Monoclinic MgMnIn4Se7S from first principles

MgMnIn4Se7S was derived from MgMnIn4S8 (R3m) by replacing 87.5% of the S by Se in an ordered pattern.

The geometry is from PBEsol (GPAW, 550 eV cutoff) under symmetry constraints. Single-point runs followed with r2SCAN (VASP). Values from the machine-learned potential PET-OMat-S follow a separate relaxation.

Computing times, on virtual CPUs of a shared AMD EPYC server
Method | k-points | One run
PBEsol (GPAW) | 5×5×5 | 7.4 min on 8 CPUs
r2SCAN (VASP) | 5×5×5 | not given
HSE06 (VASP) | 3×3×3 | not given
PET-OMat-S | n/a | under 1 s on 1 CPU
PBEsol+DMFT (w2dynamics) | 6×6×6 | not given
One run is the wall time to compute the 14-atom cell from scratch, at fixed geometry with those k-points, plus any analysis of its bands, orbitals and charges, which differs between methods. DMFT's k-points and times are for primitive cells, which can have fewer atoms, and one run covers its bands and all the iterations of its loop.

The formation energy's elemental references include antiferromagnetic fcc Mn and the S8 molecule. The spins were started parallel, and another order may lie lower.

Property | Method and value
Formation energy (eV/atom) | PBEsol gives −0.572, PET-OMat-S gives −0.602
Spin moment per atom (μB) | PBEsol gives 0.35, r2SCAN gives 0.36
Volume per atom (Å³) | PBEsol gives 24.83, PET-OMat-S gives 26.12
Bulk modulus (GPa) | PET-OMat-S gives 51

It has no band gap in PBEsol, and the states at the Fermi level are mainly Mn d and Se p. In Quantum ESPRESSO, PBEsol converged to another spin state. Dynamical mean-field theory (PBEsol+DMFT in w2dynamics; U = 6 eV and J = 0.76 eV on Mn d; a static U of 3 eV on S p and 3 eV on Se p) describes the paramagnet at 600 K. Such results depend on U and J, and some true Mott insulators stay metals. The paramagnet is a bad metal, in which d electrons of Mn scatter too strongly to form quasiparticles, so it has no mass enhancement. It has unscreened d moments of up to 4.4 μB.

At 0 K, PET-OMat-S finds no imaginary vibration at the zone centre.

The crystal is monoclinic (Cm). Its primitive cell in POSCAR format:
MgMnIn4Se7S
1.0
3.9683 2.2911 6.4025
-3.9442 2.3169 6.3783
0.0344 -4.5742 6.3783
Mg Se S Mn In
1 7 1 1 4
Direct
0.9931 0.0015 0.0015
0.136 0.1328 0.1328
0.6239 0.6238 0.6238
0.6142 0.159 0.6115
0.6142 0.6115 0.159
0.1386 0.6073 0.1438
0.1386 0.1438 0.6073
0.5992 0.1478 0.1478
0.1737 0.6116 0.6116
0.3637 0.3856 0.3856
0.7817 0.7531 0.7531
0.3779 0.8871 0.3772
0.3779 0.3772 0.8871
0.8863 0.3768 0.3768